Relaxed structures: TiNb2Mn3

A uniaxial stress strained TiNb2Mn3 along [100]. Positive strain is tensile. The atoms and the rest of the lattice relaxed, so that the only stress is the imposed one.

TiNb2Mn3 (P4/mmm), -1% uniaxial strain along [100], spin-polarized, relaxed in r2SCAN:
{"group": "Pmmm", "cell": {"a": 2.999, "b": 3.036, "c": 9.077}, "sites": [["Mn", "1h", 0.5, 0.5, 0.5], ["Mn", "2t", 0.5, 0.5, 0.1656], ["Nb", "2q", 0, 0, 0.3296], ["Ti", "1a", 0, 0, 0]]}

TiNb2Mn3 (P4/mmm), -1% uniaxial strain along [100], spin-polarized, relaxed in PBEsol:
{"group": "Pmmm", "cell": {"a": 2.972, "b": 3.009, "c": 9.004}, "sites": [["Mn", "1h", 0.5, 0.5, 0.5], ["Mn", "2t", 0.5, 0.5, 0.1646], ["Nb", "2q", 0, 0, 0.3294], ["Ti", "1a", 0, 0, 0]]}

TiNb2Mn3 (P4/mmm), -0.5% uniaxial strain along [100], spin-polarized, relaxed in r2SCAN:
{"group": "Pmmm", "cell": {"a": 3.014, "b": 3.032, "c": 9.067}, "sites": [["Mn", "1h", 0.5, 0.5, 0.5], ["Mn", "2t", 0.5, 0.5, 0.1656], ["Nb", "2q", 0, 0, 0.3296], ["Ti", "1a", 0, 0, 0]]}

TiNb2Mn3 (P4/mmm), -0.5% uniaxial strain along [100], spin-polarized, relaxed in PBEsol:
{"group": "Pmmm", "cell": {"a": 2.987, "b": 3.006, "c": 8.994}, "sites": [["Mn", "1h", 0.5, 0.5, 0.5], ["Mn", "2t", 0.5, 0.5, 0.1647], ["Nb", "2q", 0, 0, 0.3294], ["Ti", "1a", 0, 0, 0]]}

TiNb2Mn3 (P4/mmm), +0.5% uniaxial strain along [100], spin-polarized, relaxed in r2SCAN:
{"group": "Pmmm", "cell": {"a": 3.026, "b": 3.044, "c": 9.049}, "sites": [["Mn", "1h", 0.5, 0.5, 0.5], ["Mn", "2t", 0.5, 0.5, 0.1657], ["Nb", "2q", 0, 0, 0.3297], ["Ti", "1a", 0, 0, 0]]}

TiNb2Mn3 (P4/mmm), +0.5% uniaxial strain along [100], spin-polarized, relaxed in PBEsol:
{"group": "Pmmm", "cell": {"a": 2.999, "b": 3.017, "c": 8.973}, "sites": [["Mn", "1h", 0.5, 0.5, 0.5], ["Mn", "2t", 0.5, 0.5, 0.1648], ["Nb", "2q", 0, 0, 0.3294], ["Ti", "1a", 0, 0, 0]]}

TiNb2Mn3 (P4/mmm), +1% uniaxial strain along [100], spin-polarized, relaxed in r2SCAN:
{"group": "Pmmm", "cell": {"a": 3.023, "b": 3.059, "c": 9.04}, "sites": [["Mn", "1h", 0.5, 0.5, 0.5], ["Mn", "2t", 0.5, 0.5, 0.1657], ["Nb", "2q", 0, 0, 0.3297], ["Ti", "1a", 0, 0, 0]]}

TiNb2Mn3 (P4/mmm), +1% uniaxial strain along [100], spin-polarized, relaxed in PBEsol:
{"group": "Pmmm", "cell": {"a": 2.995, "b": 3.032, "c": 8.963}, "sites": [["Mn", "1h", 0.5, 0.5, 0.5], ["Mn", "2t", 0.5, 0.5, 0.1648], ["Nb", "2q", 0, 0, 0.3294], ["Ti", "1a", 0, 0, 0]]}

TiNb2Mn3 (P4/mmm), +1% uniaxial strain along [100], other dimensions held, spin-polarized, relaxed in r2SCAN:
{"group": "Pmmm", "cell": {"a": 3.029, "b": 3.059, "c": 9.058}, "sites": [["Mn", "1h", 0.5, 0.5, 0.5], ["Mn", "2t", 0.5, 0.5, 0.1658], ["Nb", "2q", 0, 0, 0.3298], ["Ti", "1a", 0, 0, 0]]}

TiNb2Mn3 (P4/mmm), +1% uniaxial strain along [100], other dimensions held, spin-polarized, relaxed in PBEsol:
{"group": "Pmmm", "cell": {"a": 3.002, "b": 3.032, "c": 8.984}, "sites": [["Mn", "1h", 0.5, 0.5, 0.5], ["Mn", "2t", 0.5, 0.5, 0.165], ["Nb", "2q", 0, 0, 0.3295], ["Ti", "1a", 0, 0, 0]]}
